Relaxed structures: CoSi

In CoSi, one Si atom in 16 was replaced by Ag or Cd. All runs used one cell of 32 atoms, in which the atoms and the lattice relaxed.

CoSi (P213), relaxed in GAM (VASP):
{"group": "P2_13", "cell": {"a": 4.353}, "sites": [["Co", "4a", 0.1474, 0.8526, 0.3526], ["Si", "4a", 0.154, 0.654, 0.846]]}

Ag substituting for Si in CoSi (P213), 1 in 16, spin-polarized, relaxed in r2SCAN (our DFT code):
{"group": "R3", "cell": {"a": 12.45, "c": 7.746}, "sites": [["Ag", "3a", 0, 0, 0.5911], ["Co", "3a", 0, 0, 0.9128], ["Co", "9b", 0.0476, 0.7039, 0.7009], ["Co", "9b", 0.0498, 0.2121, 0.7137], ["Co", "9b", 0.1414, 0.0153, 0.3507], ["Co", "9b", 0.155, 0.4525, 0.6999], ["Co", "9b", 0.1664, 0.832, 0.2267], ["Si", "9b", 0.0212, 0.8841, 0.1369], ["Si", "9b", 0.0244, 0.3874, 0.1383], ["Si", "9b", 0.0317, 0.8159, 0.4675], ["Si", "9b", 0.1638, 0.8297, 0.9286], ["Si", "9b", 0.1894, 0.7188, 0.4689]]}

Ag substituting for Si in CoSi (P213), 1 in 16, spin-polarized, relaxed in PBEsol (our DFT code) (doubtful):
{"group": "R3", "cell": {"a": 12.431, "c": 7.737}, "sites": [["Ag", "3a", 0, 0, 0.5906], ["Co", "3a", 0, 0, 0.9138], ["Co", "9b", 0.0459, 0.7024, 0.7025], ["Co", "9b", 0.0503, 0.2117, 0.7113], ["Co", "9b", 0.1409, 0.0154, 0.3512], ["Co", "9b", 0.1545, 0.4522, 0.6993], ["Co", "9b", 0.1668, 0.8318, 0.2271], ["Si", "9b", 0.0217, 0.8844, 0.1362], ["Si", "9b", 0.0235, 0.387, 0.1385], ["Si", "9b", 0.0321, 0.8166, 0.4691], ["Si", "9b", 0.1648, 0.8309, 0.9277], ["Si", "9b", 0.1909, 0.7191, 0.469]]}

Ag substituting for Si in CoSi (P213), 1 in 16, spin-polarized, relaxed in GAM (VASP) (doubtful):
{"group": "R3", "cell": {"a": 12.355, "c": 7.663}, "sites": [["Ag", "3a", 0, 0, 0.5923], ["Co", "3a", 0, 0, 0.9129], ["Co", "9b", 0.048, 0.7016, 0.7005], ["Co", "9b", 0.0514, 0.2089, 0.7081], ["Co", "9b", 0.1407, 0.0159, 0.3526], ["Co", "9b", 0.1523, 0.4513, 0.7], ["Co", "9b", 0.1674, 0.8318, 0.23], ["Si", "9b", 0.0008, 0.5021, 0.5971], ["Si", "9b", 0.0197, 0.8831, 0.1359], ["Si", "9b", 0.0202, 0.385, 0.1374], ["Si", "9b", 0.0337, 0.8165, 0.466], ["Si", "9b", 0.1871, 0.7182, 0.4705]]}

Ag substituting for Si in CoSi (P213), 1 in 16, spin-polarized, relaxed in r2SCAN+rVV10 (our DFT code):
{"group": "R3", "cell": {"a": 12.424, "c": 7.729}, "sites": [["Ag", "3a", 0, 0, 0.591], ["Co", "3a", 0, 0, 0.9128], ["Co", "9b", 0.0477, 0.7038, 0.7009], ["Co", "9b", 0.0499, 0.2119, 0.7133], ["Co", "9b", 0.1414, 0.0154, 0.3508], ["Co", "9b", 0.1548, 0.4525, 0.6998], ["Co", "9b", 0.1665, 0.832, 0.227], ["Si", "9b", 0.0212, 0.8841, 0.1369], ["Si", "9b", 0.0243, 0.3873, 0.1382], ["Si", "9b", 0.0318, 0.816, 0.4677], ["Si", "9b", 0.1638, 0.8298, 0.9287], ["Si", "9b", 0.1894, 0.7187, 0.4688]]}

Cd substituting for Si in CoSi (P213), 1 in 16, spin-polarized, relaxed in r2SCAN (our DFT code):
{"group": "R3", "cell": {"a": 12.46, "c": 7.755}, "sites": [["Cd", "3a", 0, 0, 0.5895], ["Co", "3a", 0, 0, 0.9092], ["Co", "9b", 0.0487, 0.7039, 0.7004], ["Co", "9b", 0.0502, 0.2116, 0.7145], ["Co", "9b", 0.1403, 0.0146, 0.3514], ["Co", "9b", 0.1553, 0.4529, 0.699], ["Co", "9b", 0.1669, 0.831, 0.2281], ["Si", "9b", 0.0216, 0.8837, 0.1365], ["Si", "9b", 0.0243, 0.3871, 0.1385], ["Si", "9b", 0.0327, 0.8133, 0.4648], ["Si", "9b", 0.1645, 0.8303, 0.9292], ["Si", "9b", 0.1875, 0.7196, 0.4714]]}

Cd substituting for Si in CoSi (P213), 1 in 16, spin-polarized, relaxed in PBEsol (our DFT code) (doubtful):
{"group": "R3", "cell": {"a": 12.459, "c": 7.733}, "sites": [["Cd", "3a", 0, 0, 0.5905], ["Co", "3a", 0, 0, 0.9118], ["Co", "9b", 0.0476, 0.7033, 0.7017], ["Co", "9b", 0.05, 0.2113, 0.7105], ["Co", "9b", 0.1403, 0.0143, 0.3527], ["Co", "9b", 0.1541, 0.4526, 0.7001], ["Co", "9b", 0.1663, 0.8309, 0.227], ["Si", "9b", 0.0214, 0.8844, 0.1363], ["Si", "9b", 0.0232, 0.3861, 0.1386], ["Si", "9b", 0.0329, 0.8138, 0.4662], ["Si", "9b", 0.1654, 0.8315, 0.9276], ["Si", "9b", 0.1894, 0.7197, 0.4719]]}

Cd substituting for Si in CoSi (P213), 1 in 16, spin-polarized, relaxed in GAM (VASP) (doubtful):
{"group": "R3", "cell": {"a": 12.377, "c": 7.668}, "sites": [["Cd", "3a", 0, 0, 0.5917], ["Co", "3a", 0, 0, 0.9116], ["Co", "9b", 0.0486, 0.7021, 0.701], ["Co", "9b", 0.0519, 0.2095, 0.7079], ["Co", "9b", 0.1405, 0.0154, 0.353], ["Co", "9b", 0.1521, 0.4516, 0.7001], ["Co", "9b", 0.1673, 0.8311, 0.2299], ["Si", "9b", 0.0006, 0.5018, 0.5971], ["Si", "9b", 0.0196, 0.883, 0.1358], ["Si", "9b", 0.0201, 0.3846, 0.1374], ["Si", "9b", 0.0343, 0.8148, 0.4642], ["Si", "9b", 0.1864, 0.7189, 0.4725]]}

Cd substituting for Si in CoSi (P213), 1 in 16, spin-polarized, relaxed in r2SCAN+rVV10 (our DFT code):
{"group": "R3", "cell": {"a": 12.436, "c": 7.738}, "sites": [["Cd", "3a", 0, 0, 0.5895], ["Co", "3a", 0, 0, 0.9091], ["Co", "9b", 0.0488, 0.7037, 0.7004], ["Co", "9b", 0.0503, 0.2115, 0.7142], ["Co", "9b", 0.1403, 0.0147, 0.3515], ["Co", "9b", 0.1551, 0.4528, 0.699], ["Co", "9b", 0.167, 0.8311, 0.2284], ["Si", "9b", 0.0216, 0.8837, 0.1365], ["Si", "9b", 0.0241, 0.387, 0.1384], ["Si", "9b", 0.0327, 0.8134, 0.465], ["Si", "9b", 0.1645, 0.8304, 0.9293], ["Si", "9b", 0.1875, 0.7196, 0.4713]]}
